Relaxed structures: SnPtS4

One point defect at a time was put into SnPtS4: S vacancy (site 1 of 4); Sn interstitial; H interstitial. The perfect cell has 36 atoms. Its lattice was held, and the atoms relaxed.

SnPtS4 (P-3m1), relaxed in r2SCAN+D3(BJ) (VASP):
{"group": "P-3m1", "cell": {"a": 3.6, "c": 22.071}, "sites": [["Pt", "2c", 0, 0, 0.1119], ["S", "2d", "1/3", "2/3", 0.1664], ["S", "2d", "1/3", "2/3", 0.431], ["S", "2d", "1/3", "2/3", 0.7033], ["S", "2d", "1/3", "2/3", 0.9421], ["Sn", "2c", 0, 0, 0.3638]]}

A neutral S vacancy (site 1 of 4) in SnPtS4 (P-3m1), 36-atom cell, relaxed in r2SCAN+D3(BJ) (VASP):
35
Lattice="5.4006 3.118 0 0 -6.236 0 0 0 -22.071" pbc="T T T"
S 0 -2.173 -20.825
S 3.602 -2.174 -20.824
S 1.799 0.944 -20.824
Pt 1.8 -3.211 -19.635
Pt 0 -0.093 -19.633
Pt 3.6 -0.093 -19.635
S 0 -4.248 -18.432
S 1.801 -1.131 -18.432
S 3.599 1.987 -18.432
S 1.801 -5.11 -15.532
S 0 -1.993 -15.537
S 3.6 -1.992 -15.532
Sn 0 -6.144 -14.05
Sn 1.8 -3.022 -14.05
Sn 3.6 0.096 -14.05
S 0 -4.051 -12.573
S 3.605 -4.058 -12.567
S 1.796 -0.94 -12.567
S 1.676 -4.971 -9.592
S 3.724 -1.853 -9.592
S 0 -1.743 -9.197
Sn 1.989 -2.91 -8.256
Sn 3.412 0.209 -8.256
Sn 0 -5.907 -7.389
S 3.283 -4.241 -6.508
S 2.118 -1.123 -6.508
S 0 -2.233 -3.725
S 3.621 -2.234 -3.707
S 1.78 0.884 -3.707
Pt 1.801 -3.272 -2.514
Pt 0 -0.155 -2.495
Pt 3.6 -0.154 -2.514
S 0 -4.303 -1.321
S 1.809 -1.194 -1.316
S 3.591 1.924 -1.316

A neutral S vacancy (site 1 of 4) in SnPtS4 (P-3m1), 36-atom cell, relaxed in rev-vdW-DF2 (VASP):
35
Lattice="5.4465 3.1445 0 0 -6.289 0 0 0 -21.5671" pbc="T T T"
S 0 -2.191 -20.4
S 3.633 -2.192 -20.399
S 1.814 0.953 -20.399
Pt 1.816 -3.238 -19.209
Pt 0 -0.093 -19.207
Pt 3.631 -0.093 -19.209
S 0 -4.284 -18.007
S 1.817 -1.139 -18.006
S 3.63 2.005 -18.006
S 1.816 -5.199 -15.268
S 0 -2.056 -15.275
S 3.63 -2.054 -15.268
Sn 0 -6.242 -13.767
Sn 1.816 -3.091 -13.765
Sn 3.63 0.053 -13.765
S 0 -4.122 -12.27
S 3.638 -4.131 -12.26
S 1.809 -0.987 -12.26
S 1.675 -4.998 -9.393
S 3.772 -1.853 -9.393
S 0 -1.71 -9.016
Sn 1.999 -2.902 -8.053
Sn 3.448 0.243 -8.053
Sn 0 -5.92 -7.162
S 3.299 -4.251 -6.282
S 2.147 -1.106 -6.282
S 0 -2.237 -3.632
S 3.656 -2.237 -3.609
S 1.79 0.908 -3.609
Pt 1.816 -3.283 -2.418
Pt 0 -0.141 -2.395
Pt 3.631 -0.138 -2.418
S 0 -4.323 -1.224
S 1.826 -1.188 -1.219
S 3.621 1.956 -1.219

A neutral Sn interstitial in SnPtS4 (P-3m1), 36-atom cell, spin-polarized, relaxed in r2SCAN+D3(BJ) (VASP):
{"group": "P-31m", "cell": {"a": 6.236, "c": 22.071}, "sites": [["Pt", "2e", 0, 0, 0.1056], ["Pt", "4h", "1/3", "2/3", 0.1057], ["S", "6k", 0, 0.333, 0.1598], ["S", "6k", 0, 0.3334, 0.9478], ["S", "6k", 0, 0.3364, 0.7205], ["S", "6k", 0, 0.337, 0.4175], ["Sn", "1b", 0, 0, 0.5], ["Sn", "2e", 0, 0, 0.343], ["Sn", "4h", "1/3", "2/3", 0.3468]]}

A neutral Sn interstitial in SnPtS4 (P-3m1), 36-atom cell, spin-polarized, relaxed in rev-vdW-DF2 (VASP) (doubtful):
{"group": "P-31m", "cell": {"a": 6.289, "c": 21.567}, "sites": [["Pt", "2e", 0, 0, 0.1045], ["Pt", "4h", "1/3", "2/3", 0.1046], ["S", "6k", 0, 0.3328, 0.1599], ["S", "6k", 0, 0.3334, 0.9502], ["S", "6k", 0, 0.3366, 0.7262], ["S", "6k", 0, 0.3405, 0.4172], ["Sn", "1b", 0, 0, 0.5], ["Sn", "2e", 0, 0, 0.3399], ["Sn", "4h", "1/3", "2/3", 0.3437]]}

A neutral H interstitial in SnPtS4 (P-3m1), 36-atom cell, spin-polarized, relaxed in r2SCAN+D3(BJ) (VASP):
{"group": "P31m", "cell": {"a": 6.236, "c": 22.071}, "sites": [["H", "1a", 0, 0, 0.773], ["Pt", "3c", 0, 0.3338, 0.1084], ["Pt", "3c", 0, 0.3403, 0.8855], ["S", "1a", 0, 0, 0.0544], ["S", "1a", 0, 0, 0.2923], ["S", "1a", 0, 0, 0.5636], ["S", "1a", 0, 0, 0.835], ["S", "2b", "1/3", "2/3", 0.0545], ["S", "2b", "1/3", "2/3", 0.2923], ["S", "2b", "1/3", "2/3", 0.5638], ["S", "2b", "1/3", "2/3", 0.8302], ["S", "3c", 0, 0.6667, 0.4267], ["S", "3c", 0, 0.6668, 0.6986], ["S", "3c", 0, 0.6668, 0.1629], ["S", "3c", 0, 0.6669, 0.9403], ["Sn", "3c", 0, 0.3328, 0.6305], ["Sn", "3c", 0, 0.3333, 0.3596]]}

A neutral H interstitial in SnPtS4 (P-3m1), 36-atom cell, spin-polarized, relaxed in rev-vdW-DF2 (VASP):
{"group": "P31m", "cell": {"a": 6.289, "c": 21.567}, "sites": [["H", "1a", 0, 0, 0.7728], ["Pt", "3c", 0, 0.3339, 0.1072], ["Pt", "3c", 0, 0.3402, 0.8881], ["S", "1a", 0, 0, 0.052], ["S", "1a", 0, 0, 0.2876], ["S", "1a", 0, 0, 0.5617], ["S", "1a", 0, 0, 0.837], ["S", "2b", "1/3", "2/3", 0.0521], ["S", "2b", "1/3", "2/3", 0.2875], ["S", "2b", "1/3", "2/3", 0.562], ["S", "2b", "1/3", "2/3", 0.8313], ["S", "3c", 0, 0.6666, 0.702], ["S", "3c", 0, 0.6666, 0.9442], ["S", "3c", 0, 0.6667, 0.4271], ["S", "3c", 0, 0.6669, 0.163], ["Sn", "3c", 0, 0.3327, 0.6312], ["Sn", "3c", 0, 0.3333, 0.3574]]}
